Relaxed structures: YFePdSi2

One point defect at a time was put into YFePdSi2: Fe vacancy; Pd vacancy; Fe interstitial. The perfect cell has 25 atoms. Its lattice was held, and the atoms relaxed.

YFePdSi2 (I-4m2), relaxed in r2SCAN:
{"group": "I-4m2", "cell": {"a": 3.981, "c": 9.925}, "sites": [["Fe", "2d", 0, 0.5, 0.75], ["Pd", "2c", 0, 0.5, 0.25], ["Si", "4e", 0, 0, 0.3773], ["Y", "2a", 0, 0, 0]]}

A neutral Fe vacancy in YFePdSi2 (I-4m2), 25-atom cell, relaxed in r2SCAN:
{"group": "I-4", "cell": {"a": 8.903, "c": 9.925}, "sites": [["Fe", "8g", 0.1034, 0.2012, 0.7506], ["Pd", "2d", 0, 0.5, 0.75], ["Pd", "8g", 0.0985, 0.1988, 0.2493], ["Si", "4e", 0, 0, 0.1237], ["Si", "8g", 0.0996, 0.7012, 0.6229], ["Si", "8g", 0.1028, 0.7039, 0.3773], ["Y", "2b", 0, 0, 0.5], ["Y", "8g", 0.0999, 0.6998, 0.9995]]}

A neutral Fe vacancy in YFePdSi2 (I-4m2), 25-atom cell, relaxed in PBEsol:
{"group": "I-4", "cell": {"a": 8.83, "c": 9.899}, "sites": [["Fe", "8g", 0.1036, 0.2012, 0.7505], ["Pd", "2d", 0, 0.5, 0.75], ["Pd", "8g", 0.0985, 0.1985, 0.2495], ["Si", "4e", 0, 0, 0.1229], ["Si", "8g", 0.0992, 0.7013, 0.6219], ["Si", "8g", 0.1016, 0.7014, 0.3771], ["Y", "2b", 0, 0, 0.5], ["Y", "8g", 0.1004, 0.7002, 0.9989]]}

A neutral Pd vacancy in YFePdSi2 (I-4m2), 25-atom cell, relaxed in r2SCAN:
{"group": "I-4", "cell": {"a": 8.903, "c": 9.925}, "sites": [["Fe", "2d", 0, 0.5, 0.75], ["Fe", "8g", 0.102, 0.1927, 0.246], ["Pd", "8g", 0.1041, 0.2014, 0.7521], ["Si", "4e", 0, 0, 0.3762], ["Si", "8g", 0.0894, 0.6743, 0.1514], ["Si", "8g", 0.0965, 0.6965, 0.8809], ["Y", "2a", 0, 0, 0], ["Y", "8g", 0.1001, 0.6986, 0.4955]]}

A neutral Pd vacancy in YFePdSi2 (I-4m2), 25-atom cell, relaxed in PBEsol:
{"group": "I-4", "cell": {"a": 8.83, "c": 9.899}, "sites": [["Fe", "2d", 0, 0.5, 0.75], ["Fe", "8g", 0.1022, 0.1918, 0.2453], ["Pd", "8g", 0.1049, 0.2014, 0.7529], ["Si", "4e", 0, 0, 0.3765], ["Si", "8g", 0.0875, 0.6698, 0.1529], ["Si", "8g", 0.0963, 0.6958, 0.8829], ["Y", "2a", 0, 0, 0], ["Y", "8g", 0.1008, 0.6997, 0.4963]]}

A neutral Fe interstitial in YFePdSi2 (I-4m2), 25-atom cell, relaxed in r2SCAN:
26
Lattice="1.9907 -5.9722 -4.9623 -5.9722 -1.9907 -4.9623 -1.9907 5.9722 -4.9623" pbc="T T T"
Fe -3.991 -1.966 -12.467
Pd -5.981 0.006 -12.439
Y -3.982 -0.009 -9.96
Y -4.267 -3.969 -9.92
Fe -1.991 -3.981 -9.913
Si -1.976 -5.919 -8.679
Si -2.006 -2.044 -8.679
Si -5.972 2.023 -8.74
Si -1.991 1.958 -8.74
Pd -3.981 1.991 -7.564
Pd 0.009 -1.997 -7.477
Fe -5.973 0.005 -7.461
Fe -1.981 -0.024 -7.505
Fe -1.991 -3.981 -7.354
Pd -3.991 -1.955 -7.426
Si -3.983 -3.96 -6.203
Si 0.002 -4.003 -6.203
Si 0 0 -6.243
Si -3.969 0.061 -6.216
Si -3.994 3.92 -6.216
Y -1.99 -1.981 -4.998
Y -1.706 1.978 -4.958
Si 0 0 -3.718
Fe 0.001 -1.995 -2.498
Pd -1.981 -0.035 -2.464
Y 0 0 -0.016

A neutral Fe interstitial in YFePdSi2 (I-4m2), 25-atom cell, relaxed in PBEsol:
26
Lattice="1.9745 -5.9236 -4.9494 -5.9236 -1.9745 -4.9494 -1.9745 5.9236 -4.9494" pbc="T T T"
Fe -3.957 -1.958 -12.421
Pd -5.933 0.005 -12.41
Y -4.246 -3.941 -9.893
Fe -1.975 -3.949 -9.883
Y -3.951 -0.009 -9.937
Si -1.96 -5.894 -8.667
Si -1.989 -2.004 -8.667
Si -1.979 1.939 -8.723
Si -5.919 2.01 -8.723
Pd 0.009 -1.979 -7.461
Fe -1.967 -0.016 -7.471
Pd -3.949 1.975 -7.533
Fe -1.975 -3.949 -7.356
Pd -3.959 -1.942 -7.416
Fe -5.923 0.008 -7.436
Si -0.005 -3.971 -6.185
Si -3.944 -3.928 -6.185
Si -3.936 0.048 -6.187
Si 0 0 -6.217
Si -3.962 3.901 -6.187
Y -1.972 -1.966 -4.988
Y -1.678 1.967 -4.943
Si 0 0 -3.716
Fe 0 -1.982 -2.487
Pd -1.964 -0.032 -2.466
Y 0 0 -0.019
